Relaxed structures: Sc3TaCo4

One point defect at a time was put into Sc3TaCo4: Ta-on-Co antisite (8-fold site); Sc-on-Ta antisite. The perfect cell has 32 atoms. Its lattice was held, and the atoms relaxed.

Sc3TaCo4 (P4/mmm), spin-polarized, relaxed in r2SCAN:
{"group": "P4/mmm", "cell": {"a": 3.113, "c": 12.603}, "sites": [["Co", "2h", 0.5, 0.5, 0.1275], ["Co", "2h", 0.5, 0.5, 0.3883], ["Sc", "1a", 0, 0, 0], ["Sc", "2g", 0, 0, 0.2488], ["Ta", "1b", 0, 0, 0.5]]}

A neutral Ta-on-Co antisite (8-fold site) in Sc3TaCo4 (P4/mmm), 32-atom cell, spin-polarized, relaxed in r2SCAN:
{"group": "I4mm", "cell": {"a": 6.226, "c": 25.207}, "sites": [["Co", "2a", 0, 0, 0.0563], ["Co", "2a", 0, 0, 0.1894], ["Co", "2a", 0, 0, 0.4442], ["Co", "2a", 0, 0, 0.5565], ["Co", "2a", 0, 0, 0.6833], ["Co", "2a", 0, 0, 0.8145], ["Co", "2a", 0, 0, 0.9457], ["Co", "4b", 0, 0.5, 0.0566], ["Co", "4b", 0, 0.5, 0.1844], ["Co", "4b", 0, 0.5, 0.3141], ["Co", "4b", 0, 0.5, 0.4456], ["Sc", "8c", 0.2412, 0.2412, 0.7472], ["Sc", "8c", 0.2442, 0.2442, 0.8769], ["Sc", "8c", 0.2484, 0.2484, 0.1248], ["Ta", "2a", 0, 0, 0.3097], ["Ta", "8c", 0.2493, 0.2493, 0.5009]]}

A neutral Ta-on-Co antisite (8-fold site) in Sc3TaCo4 (P4/mmm), 32-atom cell, spin-polarized, relaxed in PBEsol:
{"group": "I4mm", "cell": {"a": 6.129, "c": 24.777}, "sites": [["Co", "2a", 0, 0, 0.0577], ["Co", "2a", 0, 0, 0.1871], ["Co", "2a", 0, 0, 0.4442], ["Co", "2a", 0, 0, 0.556], ["Co", "2a", 0, 0, 0.6823], ["Co", "2a", 0, 0, 0.8132], ["Co", "2a", 0, 0, 0.9497], ["Co", "4b", 0, 0.5, 0.0561], ["Co", "4b", 0, 0.5, 0.1835], ["Co", "4b", 0, 0.5, 0.3136], ["Co", "4b", 0, 0.5, 0.4465], ["Sc", "8c", 0.2421, 0.2421, 0.8768], ["Sc", "8c", 0.2422, 0.2422, 0.7471], ["Sc", "8c", 0.2491, 0.2491, 0.1248], ["Ta", "2a", 0, 0, 0.3119], ["Ta", "8c", 0.2493, 0.2493, 0.501]]}

A neutral Sc-on-Ta antisite in Sc3TaCo4 (P4/mmm), 32-atom cell, spin-polarized, relaxed in r2SCAN:
{"group": "I4/mmm", "cell": {"a": 6.226, "c": 25.207}, "sites": [["Co", "16m", 0.2432, 0.2432, 0.4434], ["Co", "16m", 0.2495, 0.2495, 0.1863], ["Sc", "2a", 0, 0, 0], ["Sc", "4d", 0, 0.5, 0.25], ["Sc", "4e", 0, 0, 0.125], ["Sc", "4e", 0, 0, 0.2499], ["Sc", "4e", 0, 0, 0.3744], ["Sc", "8g", 0, 0.5, 0.1253], ["Ta", "2b", 0, 0, 0.5], ["Ta", "4c", 0, 0.5, 0]]}

A neutral Sc-on-Ta antisite in Sc3TaCo4 (P4/mmm), 32-atom cell, spin-polarized, relaxed in PBEsol:
{"group": "I4/mmm", "cell": {"a": 6.129, "c": 24.777}, "sites": [["Co", "16m", 0.2429, 0.2429, 0.4433], ["Co", "16m", 0.2492, 0.2492, 0.1864], ["Sc", "2a", 0, 0, 0], ["Sc", "4d", 0, 0.5, 0.25], ["Sc", "4e", 0, 0, 0.1253], ["Sc", "4e", 0, 0, 0.2499], ["Sc", "4e", 0, 0, 0.374], ["Sc", "8g", 0, 0.5, 0.1257], ["Ta", "2b", 0, 0, 0.5], ["Ta", "4c", 0, 0.5, 0]]}
